Relaxed structures: Au2ZnSiS4

Hydrostatic pressure was applied to Au2ZnSiS4. The atoms and the lattice relaxed at each pressure.

Au2ZnSiS4 (I-42m), at 2 GPa, relaxed in r2SCAN:
{"group": "I-42m", "cell": {"a": 5.236, "c": 11.646}, "sites": [["Au", "4d", 0, 0.5, 0.25], ["S", "8i", 0.2338, 0.2338, 0.8922], ["Si", "2a", 0, 0, 0], ["Zn", "2b", 0, 0, 0.5]]}

Au2ZnSiS4 (I-42m), at 2 GPa, relaxed in PBEsol:
{"group": "I-42m", "cell": {"a": 5.236, "c": 11.399}, "sites": [["Au", "4d", 0, 0.5, 0.25], ["S", "8i", 0.2352, 0.2352, 0.8901], ["Si", "2a", 0, 0, 0], ["Zn", "2b", 0, 0, 0.5]]}

Au2ZnSiS4 (I-42m), at 4 GPa, relaxed in r2SCAN:
{"group": "I-42m", "cell": {"a": 5.188, "c": 11.61}, "sites": [["Au", "4d", 0, 0.5, 0.25], ["S", "8i", 0.2344, 0.2344, 0.8921], ["Si", "2a", 0, 0, 0], ["Zn", "2b", 0, 0, 0.5]]}

Au2ZnSiS4 (I-42m), at 4 GPa, relaxed in PBEsol:
{"group": "I-42m", "cell": {"a": 5.187, "c": 11.377}, "sites": [["Au", "4d", 0, 0.5, 0.25], ["S", "8i", 0.2358, 0.2358, 0.8901], ["Si", "2a", 0, 0, 0], ["Zn", "2b", 0, 0, 0.5]]}

Au2ZnSiS4 (I-42m), at 6 GPa, relaxed in r2SCAN:
{"group": "I-42m", "cell": {"a": 5.142, "c": 11.585}, "sites": [["Au", "4d", 0, 0.5, 0.25], ["S", "8i", 0.235, 0.235, 0.892], ["Si", "2a", 0, 0, 0], ["Zn", "2b", 0, 0, 0.5]]}

Au2ZnSiS4 (I-42m), at 6 GPa, relaxed in PBEsol:
{"group": "I-42m", "cell": {"a": 5.14, "c": 11.366}, "sites": [["Au", "4d", 0, 0.5, 0.25], ["S", "8i", 0.2363, 0.2363, 0.8901], ["Si", "2a", 0, 0, 0], ["Zn", "2b", 0, 0, 0.5]]}
